Relaxed structures: Zr3Se

The outermost plane of Zr on both faces of a (110) film of Zr3Se was replaced by Ti, Sn or Hf. The film has 16 atoms in its cell. They relaxed, at the in-plane lattice that an earlier step gave it.

A (110) film of Zr3Se, about 8 Å thick, relaxed in PBEsol:
16
Lattice="8.1973 0.0001 0 -1.7347 5.0427 0 0 0 19.1822" pbc="T T F"
Zr 3.911 1.339 6.687
Se 1.255 1.946 6.82
Zr -0.119 4.263 6.856
Zr 6.944 0.891 7.161
Se 5.578 3.273 7.476
Zr 2.825 3.938 8.081
Zr 2.334 0.693 9.415
Zr -0.106 2.718 9.368
Zr 5.064 1.632 9.768
Zr 5.742 4.729 9.815
Zr 2.68 3.888 11.101
Se 0.919 1.671 11.706
Zr -0.428 3.995 12.021
Zr 6.536 0.913 12.326
Se 5.143 3.283 12.363
Zr 3.423 1.171 12.495

A (110) film of Zr3Se, about 8 Å thick, with Ti for the outermost Zr, spin-polarized, relaxed in PBEsol:
16
Lattice="8.1973 0.0001 0 -1.7347 5.0427 0 0 0 18.8078" pbc="T T F"
Se 5.35 3.482 6.594
Se 1.147 1.931 6.839
Zr 6.754 1.115 6.923
Ti 3.739 1.347 6.936
Ti -0.337 4.181 7.032
Zr 2.784 3.907 7.852
Zr 2.35 0.455 9.297
Zr 5.716 4.322 9.311
Zr 5.197 1.434 9.511
Zr 0.164 2.412 9.497
Zr 2.732 3.889 10.956
Ti 6.758 0.982 11.776
Ti 3.553 1.283 11.872
Zr -0.415 4.288 11.885
Se 5.238 3.339 11.969
Se 0.97 1.975 12.214

A (110) film of Zr3Se, about 8 Å thick, with Sn for the outermost Zr, relaxed in PBEsol:
16
Lattice="8.1973 0.0001 0 -1.7347 5.0427 0 0 0 18.8078" pbc="T T F"
Sn 0.215 4.543 6.012
Sn 4.314 1.14 6.501
Se 1.294 2.143 6.775
Zr 7.256 0.811 7.06
Se 5.699 3.372 7.724
Zr 3.067 3.736 7.939
Zr -0.148 3.048 8.908
Zr 2.324 0.749 9.093
Zr 5.037 1.682 9.715
Zr 5.572 5.016 9.9
Zr 2.614 3.58 10.868
Se 0.762 1.674 11.084
Zr -0.624 3.74 11.748
Se 4.991 3.415 12.033
Sn 3.228 0.766 12.307
Sn 6.101 0.928 12.796

A (110) film of Zr3Se, about 8 Å thick, with Hf for the outermost Zr, relaxed in PBEsol:
16
Lattice="8.1973 0.0001 0 -1.7347 5.0427 0 0 0 18.8078" pbc="T T F"
Hf 3.642 1.242 6.729
Se 1.026 1.996 6.657
Se 5.261 3.446 6.65
Zr 6.715 1.069 6.866
Hf -0.391 4.263 6.959
Zr 2.745 3.863 7.847
Zr 2.401 0.46 9.419
Zr 5.154 1.407 9.389
Zr 0.137 2.349 9.413
Zr 5.777 4.289 9.395
Zr 2.789 3.878 10.961
Hf 6.75 1.08 11.848
Zr -0.356 4.276 11.941
Hf 3.694 1.26 12.078
Se 1.062 2.002 12.157
Se 5.293 3.464 12.151
